Relaxed structures: Al3PAsSb

The amount of N in Al3PAsSb was varied, by putting it in place of one As atom in cells of 72, 48 and 24 atoms. In each cell the atoms and the lattice relaxed.

Al3PAsSb (C222), relaxed in HSE06:
{"group": "C222", "cell": {"a": 5.772, "b": 17.307, "c": 5.773}, "sites": [["Al", "4k", 0.25, 0.25, 0.7399], ["Al", "8l", 0.2445, 0.0941, 0.2537], ["As", "4g", 0, 0.3276, 0], ["P", "4h", 0, 0.1721, 0.5], ["Sb", "2a", 0, 0, 0], ["Sb", "2c", 0, 0.5, 0.5]]}

Al3PAsSb (C222), relaxed in PBEsol0:
{"group": "C222", "cell": {"a": 5.737, "b": 17.191, "c": 5.738}, "sites": [["Al", "4k", 0.25, 0.25, 0.7402], ["Al", "8l", 0.2447, 0.0941, 0.2536], ["As", "4g", 0, 0.3276, 0], ["P", "4h", 0, 0.1721, 0.5], ["Sb", "2a", 0, 0, 0], ["Sb", "2c", 0, 0.5, 0.5]]}

N substituting for As in Al3PAsSb (C222), 8.33% N, relaxed in HSE06:
{"group": "C2", "cell": {"a": 17.213, "b": 17.199, "c": 11.443, "beta": 90.02}, "sites": [["Al", "4c", 0.0691, 0.9411, 0.8985], ["Al", "4c", 0.0695, 0.0712, 0.1069], ["Al", "4c", 0.0808, 0.4285, 0.1286], ["Al", "4c", 0.0808, 0.235, 0.3672], ["Al", "4c", 0.0824, 0.2394, 0.8735], ["Al", "4c", 0.0829, 0.4261, 0.6224], ["Al", "4c", 0.083, 0.5829, 0.8693], ["Al", "4c", 0.0832, 0.0826, 0.6327], ["Al", "4c", 0.0845, 0.5844, 0.3734], ["Al", "4c", 0.0847, 0.9279, 0.3713], ["Al", "4c", 0.0852, 0.7424, 0.6322], ["Al", "4c", 0.0865, 0.7397, 0.1271], ["Al", "4c", 0.2438, 0.9277, 0.6332], ["Al", "4c", 0.2464, 0.0823, 0.3648], ["Al", "4c", 0.2475, 0.927, 0.1258], ["Al", "4c", 0.2485, 0.7389, 0.3758], ["Al", "4c", 0.2487, 0.7393, 0.8728], ["Al", "4c", 0.2487, 0.0836, 0.8698], ["As", "2a", 0, 0.6612, 0], ["As", "2b", 0, 0.006, 0.5], ["As", "2b", 0, 0.665, 0.5], ["As", "4c", 0.1635, 0.1581, 0.0007], ["As", "4c", 0.1655, 0.1595, 0.499], ["As", "4c", 0.1665, 0.5059, 0.0006], ["As", "4c", 0.171, 0.5054, 0.4992], ["N", "2a", 0, 0.0076, 0], ["P", "4c", 0.0005, 0.5055, 0.7451], ["P", "4c", 0.0005, 0.1563, 0.7597], ["P", "4c", 0.1604, 0.0044, 0.7605], ["P", "4c", 0.161, 0.0055, 0.2402], ["P", "4c", 0.1673, 0.6611, 0.7505], ["P", "4c", 0.1675, 0.6612, 0.251], ["Sb", "2a", 0, 0.3341, 0], ["Sb", "2b", 0, 0.3284, 0.5], ["Sb", "4c", 0.0005, 0.8384, 0.7593], ["Sb", "4c", 0.1631, 0.8368, 0.997], ["Sb", "4c", 0.1657, 0.8341, 0.5003], ["Sb", "4c", 0.1662, 0.3333, 0.2503], ["Sb", "4c", 0.1674, 0.3333, 0.7492]]}

N substituting for As in Al3PAsSb (C222), 8.33% N, relaxed in PBEsol:
{"group": "C2", "cell": {"a": 17.202, "b": 17.166, "c": 11.422, "beta": 90.02}, "sites": [["Al", "4c", 0.0689, 0.9415, 0.8988], ["Al", "4c", 0.0694, 0.0711, 0.1067], ["Al", "4c", 0.0806, 0.4289, 0.129], ["Al", "4c", 0.0807, 0.2344, 0.3669], ["Al", "4c", 0.0825, 0.2394, 0.8736], ["Al", "4c", 0.0829, 0.5829, 0.869], ["Al", "4c", 0.083, 0.4262, 0.6216], ["Al", "4c", 0.0832, 0.0825, 0.633], ["Al", "4c", 0.0846, 0.5845, 0.3737], ["Al", "4c", 0.0847, 0.9281, 0.3711], ["Al", "4c", 0.0851, 0.7424, 0.6325], ["Al", "4c", 0.0867, 0.7395, 0.1269], ["Al", "4c", 0.2435, 0.928, 0.6336], ["Al", "4c", 0.2462, 0.0821, 0.3643], ["Al", "4c", 0.2475, 0.9271, 0.1256], ["Al", "4c", 0.2485, 0.7386, 0.376], ["Al", "4c", 0.2487, 0.0836, 0.8697], ["Al", "4c", 0.2488, 0.7392, 0.8725], ["As", "2a", 0, 0.661, 0], ["As", "2b", 0, 0.0063, 0.5], ["As", "2b", 0, 0.6652, 0.5], ["As", "4c", 0.1635, 0.1579, 0.001], ["As", "4c", 0.1655, 0.1591, 0.499], ["As", "4c", 0.1664, 0.5061, 0.0007], ["As", "4c", 0.1714, 0.5056, 0.499], ["N", "2a", 0, 0.008, 0], ["P", "4c", 0.0005, 0.156, 0.7601], ["P", "4c", 0.0006, 0.5057, 0.7443], ["P", "4c", 0.1602, 0.0043, 0.7611], ["P", "4c", 0.1607, 0.0057, 0.2397], ["P", "4c", 0.1673, 0.6609, 0.7503], ["P", "4c", 0.1675, 0.6611, 0.251], ["Sb", "2a", 0, 0.3343, 0], ["Sb", "2b", 0, 0.3279, 0.5], ["Sb", "4c", 0.0006, 0.8385, 0.7598], ["Sb", "4c", 0.1631, 0.8368, 0.9962], ["Sb", "4c", 0.1657, 0.8341, 0.5002], ["Sb", "4c", 0.166, 0.3334, 0.2507], ["Sb", "4c", 0.1675, 0.3334, 0.7491]]}

N substituting for As in Al3PAsSb (C222), 8.33% N, relaxed in r2SCAN:
{"group": "C2", "cell": {"a": 17.225, "b": 17.209, "c": 11.45, "beta": 90.02}, "sites": [["Al", "4c", 0.0692, 0.941, 0.8982], ["Al", "4c", 0.0697, 0.0714, 0.107], ["Al", "4c", 0.0809, 0.4286, 0.1285], ["Al", "4c", 0.0809, 0.2349, 0.3674], ["Al", "4c", 0.0824, 0.2393, 0.8736], ["Al", "4c", 0.0829, 0.4263, 0.6224], ["Al", "4c", 0.083, 0.583, 0.8695], ["Al", "4c", 0.0832, 0.0826, 0.6325], ["Al", "4c", 0.0845, 0.5844, 0.3734], ["Al", "4c", 0.0846, 0.928, 0.3714], ["Al", "4c", 0.0851, 0.7422, 0.6319], ["Al", "4c", 0.0864, 0.7396, 0.127], ["Al", "4c", 0.244, 0.9278, 0.633], ["Al", "4c", 0.2464, 0.0823, 0.3651], ["Al", "4c", 0.2476, 0.9271, 0.1258], ["Al", "4c", 0.2486, 0.7388, 0.3758], ["Al", "4c", 0.2487, 0.0836, 0.87], ["Al", "4c", 0.2488, 0.7392, 0.8729], ["As", "2a", 0, 0.6611, 0], ["As", "2b", 0, 0.0061, 0.5], ["As", "2b", 0, 0.6648, 0.5], ["As", "4c", 0.1635, 0.1581, 0.0006], ["As", "4c", 0.1655, 0.1594, 0.4991], ["As", "4c", 0.1665, 0.506, 0.0006], ["As", "4c", 0.1709, 0.5055, 0.4992], ["N", "2a", 0, 0.0076, 0], ["P", "4c", 0.0005, 0.5056, 0.7452], ["P", "4c", 0.0005, 0.1563, 0.7595], ["P", "4c", 0.1606, 0.0046, 0.7602], ["P", "4c", 0.1611, 0.0056, 0.2404], ["P", "4c", 0.1673, 0.661, 0.7505], ["P", "4c", 0.1675, 0.6611, 0.2509], ["Sb", "2a", 0, 0.3342, 0], ["Sb", "2b", 0, 0.3285, 0.5], ["Sb", "4c", 0.0005, 0.8383, 0.7591], ["Sb", "4c", 0.1632, 0.8367, 0.997], ["Sb", "4c", 0.1658, 0.834, 0.5003], ["Sb", "4c", 0.1662, 0.3333, 0.2503], ["Sb", "4c", 0.1674, 0.3333, 0.7493]]}

N substituting for As in Al3PAsSb (C222), 8.33% N, relaxed in PBEsol0:
{"group": "C2", "cell": {"a": 17.1, "b": 17.075, "c": 11.385, "beta": 90.02}, "sites": [["Al", "4c", 0.069, 0.9411, 0.8987], ["Al", "4c", 0.0694, 0.0711, 0.1065], ["Al", "4c", 0.0807, 0.4286, 0.1288], ["Al", "4c", 0.0808, 0.2348, 0.367], ["Al", "4c", 0.0825, 0.2395, 0.8736], ["Al", "4c", 0.0829, 0.5829, 0.8693], ["Al", "4c", 0.083, 0.4261, 0.6219], ["Al", "4c", 0.0832, 0.0826, 0.6327], ["Al", "4c", 0.0845, 0.5844, 0.3737], ["Al", "4c", 0.0847, 0.9279, 0.3713], ["Al", "4c", 0.085, 0.7425, 0.6323], ["Al", "4c", 0.0865, 0.7397, 0.127], ["Al", "4c", 0.2437, 0.9278, 0.6333], ["Al", "4c", 0.2463, 0.0822, 0.3647], ["Al", "4c", 0.2476, 0.927, 0.1257], ["Al", "4c", 0.2486, 0.7388, 0.376], ["Al", "4c", 0.2487, 0.0836, 0.8699], ["Al", "4c", 0.2488, 0.7393, 0.8729], ["As", "2a", 0, 0.6611, 0], ["As", "2b", 0, 0.0061, 0.5], ["As", "2b", 0, 0.6652, 0.5], ["As", "4c", 0.1635, 0.1581, 0.0009], ["As", "4c", 0.1655, 0.1594, 0.499], ["As", "4c", 0.1665, 0.506, 0.0006], ["As", "4c", 0.1712, 0.5054, 0.4991], ["N", "2a", 0, 0.0076, 0], ["P", "4c", 0.0005, 0.1562, 0.7599], ["P", "4c", 0.0005, 0.5055, 0.7447], ["P", "4c", 0.1603, 0.0043, 0.7608], ["P", "4c", 0.1608, 0.0056, 0.24], ["P", "4c", 0.1673, 0.6611, 0.7504], ["P", "4c", 0.1675, 0.6612, 0.2511], ["Sb", "2a", 0, 0.3342, 0], ["Sb", "2b", 0, 0.3281, 0.5], ["Sb", "4c", 0.0005, 0.8385, 0.7595], ["Sb", "4c", 0.1632, 0.8368, 0.9967], ["Sb", "4c", 0.1657, 0.8341, 0.5003], ["Sb", "4c", 0.1662, 0.3333, 0.2505], ["Sb", "4c", 0.1674, 0.3333, 0.7491]]}

N substituting for As in Al3PAsSb (C222), 12.5% N, relaxed in HSE06:
48
Lattice="2.8523 -8.5606 5.7102 2.8523 8.5606 5.7102 -11.4167 0 0.0038" pbc="T T T"
Al -1.327 -1.566 1.435
Al -7.108 -1.664 1.527
Al -4.337 1.615 1.453
P 0.119 2.936 2.731
Sb -2.841 0.006 2.836
Sb -8.588 0.081 2.781
P -5.827 2.946 2.778
P -5.701 -3.03 2.946
P 0.007 -2.952 2.863
Al -1.456 -4.266 4.241
Al 1.443 -1.617 4.222
Al -1.303 1.605 4.181
Al -4.328 4.256 4.173
Al 1.415 4.288 4.221
Al -4.301 -1.609 4.258
Al -7.145 1.622 4.287
Al -6.887 -4.498 4.479
Al -4.534 -6.724 4.562
As -2.81 2.951 5.639
Sb -8.449 -8.51 5.684
Sb -2.972 -8.51 5.742
N -5.71 -5.583 5.713
As -0.002 -5.603 5.711
As -8.477 -3.002 5.678
As -2.944 -3.002 5.748
Sb -0.002 -0.052 5.711
Sb -5.71 0.011 5.713
As -5.71 5.588 5.713
As -0.002 5.662 5.711
As 2.806 2.951 5.783
Al -6.886 -6.724 6.864
Al -4.533 -4.498 6.947
Al -4.275 1.622 7.139
Al 1.452 -4.266 7.181
Al -7.12 -1.609 7.168
Al -1.447 -1.617 7.2
Al 1.299 1.605 7.241
Al -1.419 4.288 7.202
Al -7.092 4.256 7.253
P -5.72 -3.03 8.481
P -0.01 -2.952 8.56
Sb 2.837 0.006 8.586
Sb -2.833 0.081 8.645
P -5.594 2.946 8.648
P -0.122 2.936 8.691
Al -4.313 -1.664 9.899
Al 1.324 -1.566 9.987
Al 4.333 1.615 9.969

N substituting for As in Al3PAsSb (C222), 12.5% N, relaxed in PBEsol:
48
Lattice="2.8489 -8.542 5.7047 2.8489 8.542 5.7047 -11.4023 0 0.0034" pbc="T T T"
Al -1.322 -1.565 1.431
Al -7.102 -1.666 1.532
Al -4.334 1.616 1.453
P 0.125 2.928 2.722
Sb -2.836 0.007 2.832
Sb -8.584 0.086 2.776
P -5.827 2.944 2.775
P -5.695 -3.027 2.944
P 0.006 -2.949 2.86
Al -1.455 -4.256 4.237
Al 1.444 -1.619 4.216
Al -1.292 1.604 4.172
Al -4.325 4.244 4.166
Al 1.412 4.278 4.217
Al -4.295 -1.609 4.253
Al -7.142 1.623 4.287
Al -6.875 -4.49 4.475
Al -4.529 -6.703 4.563
As -2.8 2.948 5.626
Sb -8.432 -8.492 5.677
Sb -2.974 -8.492 5.738
N -5.703 -5.564 5.707
As -0.002 -5.588 5.706
As -8.463 -2.999 5.667
As -2.942 -2.999 5.748
Sb -0.002 -0.057 5.706
Sb -5.703 0.011 5.707
As -5.703 5.572 5.707
As -0.002 5.65 5.706
As 2.796 2.948 5.785
Al -6.877 -6.703 6.852
Al -4.531 -4.49 6.94
Al -4.264 1.623 7.127
Al 1.452 -4.256 7.174
Al -7.111 -1.609 7.162
Al -1.447 -1.619 7.195
Al 1.289 1.604 7.239
Al -7.081 4.244 7.249
Al -1.416 4.278 7.195
P -5.71 -3.027 8.471
P -0.009 -2.949 8.551
Sb 2.833 0.007 8.579
Sb -2.822 0.086 8.639
P -5.579 2.944 8.64
P -0.128 2.928 8.689
Al -4.304 -1.666 9.883
Al 1.319 -1.565 9.98
Al 4.331 1.616 9.958

N substituting for As in Al3PAsSb (C222), 12.5% N, relaxed in r2SCAN:
48
Lattice="2.8543 -8.5668 5.7146 2.8543 8.5668 5.7146 -11.4245 0 0.0036" pbc="T T T"
Al -1.331 -1.571 1.436
Al -7.114 -1.666 1.526
Al -4.338 1.618 1.453
P 0.116 2.94 2.736
Sb -2.843 0.006 2.838
Sb -8.594 0.079 2.785
P -5.828 2.95 2.781
P -5.705 -3.031 2.946
P 0.007 -2.956 2.865
Al -1.456 -4.27 4.246
Al 1.444 -1.621 4.228
Al -1.308 1.608 4.187
Al -4.33 4.26 4.179
Al 1.416 4.291 4.226
Al -4.304 -1.612 4.262
Al -7.15 1.625 4.29
Al -6.895 -4.497 4.481
Al -4.536 -6.729 4.562
As -2.813 2.955 5.646
Sb -8.457 -8.517 5.69
Sb -2.971 -8.517 5.744
N -5.714 -5.586 5.717
As -0.002 -5.606 5.715
As -8.483 -3.005 5.684
Sb -0.002 -0.051 5.715
Sb -5.714 0.011 5.717
As -5.714 5.59 5.717
As -0.002 5.663 5.715
As -2.945 -3.005 5.751
As 2.809 2.955 5.785
Al -6.892 -6.729 6.873
Al -4.533 -4.497 6.953
Al -4.278 1.625 7.145
Al 1.452 -4.27 7.185
Al -7.125 -1.612 7.173
Al -1.448 -1.621 7.203
Al 1.304 1.608 7.244
Al -1.42 4.291 7.205
Al -7.098 4.26 7.255
P -5.723 -3.031 8.488
P -0.01 -2.956 8.566
Sb 2.84 0.006 8.593
Sb -2.834 0.079 8.649
P -5.6 2.95 8.654
P -0.12 2.94 8.695
Al -4.314 -1.666 9.909
Al 1.328 -1.571 9.995
Al 4.335 1.618 9.978

N substituting for As in Al3PAsSb (C222), 12.5% N, relaxed in PBEsol0:
48
Lattice="2.8355 -8.5019 5.6767 2.8355 8.5019 5.6767 -11.3503 0 0.0041" pbc="T T T"
Al -1.318 -1.553 1.423
Al -4.311 1.605 1.445
Al -7.069 -1.654 1.521
P 0.121 2.914 2.712
P 0.006 -2.932 2.846
Sb -2.823 0.006 2.818
Sb -8.54 0.081 2.765
P -5.796 2.928 2.762
P -5.668 -3.011 2.93
Al -4.304 4.226 4.15
Al -1.448 -4.236 4.218
Al -4.274 -1.597 4.233
Al 1.438 -1.607 4.198
Al -1.292 1.594 4.156
Al 1.406 4.259 4.198
Al -7.107 1.612 4.265
Al -4.51 -6.678 4.537
Al -6.845 -4.469 4.456
Sb -8.397 -8.451 5.649
As -8.426 -2.983 5.643
As -2.791 2.931 5.603
Sb -2.958 -8.451 5.711
As -0.002 -5.564 5.678
N -5.677 -5.545 5.68
As -2.928 -2.983 5.717
Sb -0.002 -0.054 5.678
Sb -5.677 0.011 5.68
As -5.677 5.549 5.68
As -0.002 5.625 5.678
As 2.786 2.931 5.752
Al -6.845 -6.678 6.823
Al -4.509 -4.469 6.904
Al 1.444 -4.236 7.138
Al -7.081 -1.597 7.127
Al -4.247 1.612 7.094
Al -1.442 -1.607 7.157
Al 1.288 1.594 7.2
Al -7.051 4.226 7.21
Al -1.41 4.259 7.157
P -5.686 -3.011 8.43
P -0.01 -2.932 8.51
Sb 2.819 0.006 8.537
Sb -2.815 0.081 8.595
P -5.559 2.928 8.598
P -0.125 2.914 8.643
Al -4.286 -1.654 9.839
Al 1.314 -1.553 9.932
Al 4.307 1.605 9.911

N substituting for As in Al3PAsSb (C222), 25% N, relaxed in HSE06:
24
Lattice="5.6739 0.0005 5.6717 -5.6808 0.0009 5.6786 2.839 -8.4027 -0.0028" pbc="T T T"
Al 1.446 -4.209 1.511
P 2.827 -5.573 2.835
Sb 0.008 -8.333 2.921
P 0.001 -2.969 2.935
Al 4.206 -4.201 4.176
Al 1.335 -1.469 4.188
Al -1.205 -4.42 4.432
Al 1.19 -6.577 4.48
Sb 2.748 -8.292 5.665
N -0.009 -5.481 5.664
As 5.678 -5.483 5.674
As -2.761 -2.987 5.679
As 2.749 -2.87 5.67
Sb -5.585 -0.054 5.685
Al -1.22 -6.604 6.842
Al 1.206 -4.412 6.902
Al 4.218 -6.797 7.132
Al -1.387 -1.576 7.12
Al 4.286 -1.599 7.212
Sb -0.009 -8.298 8.432
P -0.012 -3.001 8.415
P 2.841 -5.473 8.52
Al 1.428 -1.711 9.836
Al 1.487 -6.828 9.925

N substituting for As in Al3PAsSb (C222), 25% N, relaxed in PBEsol:
24
Lattice="5.6633 0.0013 5.6617 -5.6833 -0.0001 5.6818 2.8356 -8.3751 -0.0059" pbc="T T T"
Al 1.443 -4.195 1.514
P 2.819 -5.573 2.831
Sb 0.006 -8.306 2.925
P -0.004 -2.964 2.938
Al 4.192 -4.189 4.167
Al 1.331 -1.459 4.182
Al -1.211 -4.412 4.429
Al 1.18 -6.536 4.475
Sb 2.732 -8.262 5.654
N -0.018 -5.456 5.659
As 5.667 -5.463 5.665
As -2.766 -2.987 5.677
As 2.737 -2.863 5.665
Sb -5.575 -0.067 5.695
Al -1.23 -6.561 6.835
Al 1.196 -4.407 6.893
Al 4.202 -6.767 7.126
Al -1.396 -1.574 7.116
Al 4.273 -1.598 7.205
Sb -0.018 -8.263 8.424
P -0.024 -3.004 8.406
P 2.828 -5.437 8.511
Al 1.416 -1.72 9.822
Al 1.486 -6.798 9.923

N substituting for As in Al3PAsSb (C222), 25% N, relaxed in r2SCAN:
24
Lattice="5.679 0.0007 5.6767 -5.6864 0.0008 5.6841 2.8414 -8.4112 -0.0029" pbc="T T T"
Al 1.447 -4.213 1.508
P 2.829 -5.573 2.838
Sb 0.009 -8.343 2.921
P 0.001 -2.972 2.936
Al 4.212 -4.205 4.182
Al 1.339 -1.476 4.195
Al -1.209 -4.422 4.436
Al 1.192 -6.584 4.482
Sb 2.752 -8.302 5.669
N -0.009 -5.485 5.67
As 5.683 -5.488 5.679
As -2.764 -2.99 5.684
As 2.753 -2.877 5.675
Sb -5.594 -0.053 5.692
Al -1.223 -6.611 6.852
Al 1.208 -4.413 6.911
Al 4.223 -6.803 7.137
Al -1.39 -1.579 7.125
Al 4.287 -1.604 7.216
Sb -0.01 -8.309 8.441
P -0.012 -3.002 8.425
P 2.843 -5.48 8.528
Al 1.429 -1.71 9.848
Al 1.484 -6.833 9.934

N substituting for As in Al3PAsSb (C222), 25% N, relaxed in PBEsol0:
24
Lattice="5.639 0.0003 5.6363 -5.6455 0.0011 5.6427 2.8217 -8.3505 -0.0026" pbc="T T T"
Al 1.438 -4.182 1.501
P 2.809 -5.546 2.817
Sb 0.009 -8.281 2.905
P 0.001 -2.951 2.919
Al 4.178 -4.175 4.153
Al 1.329 -1.454 4.162
Al -1.197 -4.395 4.406
Al 1.182 -6.534 4.451
Sb 2.729 -8.238 5.629
N -0.008 -5.447 5.628
As 5.644 -5.448 5.638
As -2.741 -2.969 5.643
As 2.73 -2.851 5.636
Sb -5.548 -0.057 5.65
Al -1.213 -6.561 6.796
Al 1.198 -4.388 6.856
Al 4.194 -6.754 7.088
Al -1.379 -1.565 7.075
Al 4.257 -1.591 7.167
Sb -0.009 -8.242 8.377
P -0.012 -2.986 8.361
P 2.824 -5.432 8.466
Al 1.421 -1.706 9.774
Al 1.48 -6.786 9.865
